Crystal record: MgCrPCl (R3m)

MgCrPCl was modelled from MgMnPCl (R3m; itself made from MnO by substitution) by replacing Mn by Cr.

The geometry is from PBE+D3(BJ) (VASP, 500 eV cutoff) under symmetry constraints.

Computing times, on virtual CPUs of a shared server
Method | k-points | One run
PBE+D3(BJ) (VASP) | 12×12×12 | 2.7 min on 2 CPUs
One run is the wall time to compute the 4-atom cell from scratch, at fixed geometry with those k-points, plus any analysis of its bands, orbitals and charges, which differs between methods.

A machine-learned potential finds that this structure, once disturbed, distorts and gains at least 47 meV per atom. The density of states is a broadened average over interpolated bands, and can be 20% or more from the value at the Fermi level itself. The formation energy's elemental references include orthorhombic P. The Fermi velocity is from interpolated bands, which at times puts it 10 to 20% too low. Bulk MgCrPCl was computed with parallel spins. At its relaxed geometry under PBE+D3(BJ), the lower of two antiparallel starts ends within 15 meV per magnetic atom, so the true order is left open.

The crystal is trigonal (R3m). Its primitive cell in JSON:
{"lattice_angstrom": [[1.8491, 3.2028, 0.0], [-1.8491, 3.2028, 0.0], [0.0, -2.1352, 6.3171]], "species": ["Mg", "P", "Cl", "Cr"], "fractional": [[0.9905, 0.9905, 0.9716], [0.2449, 0.2449, 0.7346], [0.7389, 0.7389, 0.2168], [0.5257, 0.5257, 0.577]]}

Property | PBE+D3(BJ)
Formation energy (eV/atom) | −0.668
Spin moment per atom (μB) | 1.00
Volume per atom (Å³) | 18.71
Density of states at E_F (states/eV per atom) | 0.36
Mean Fermi velocity (10⁵ m/s) | 2.6

It has no band gap in PBE+D3(BJ), and the states at the Fermi level are mainly Cr d.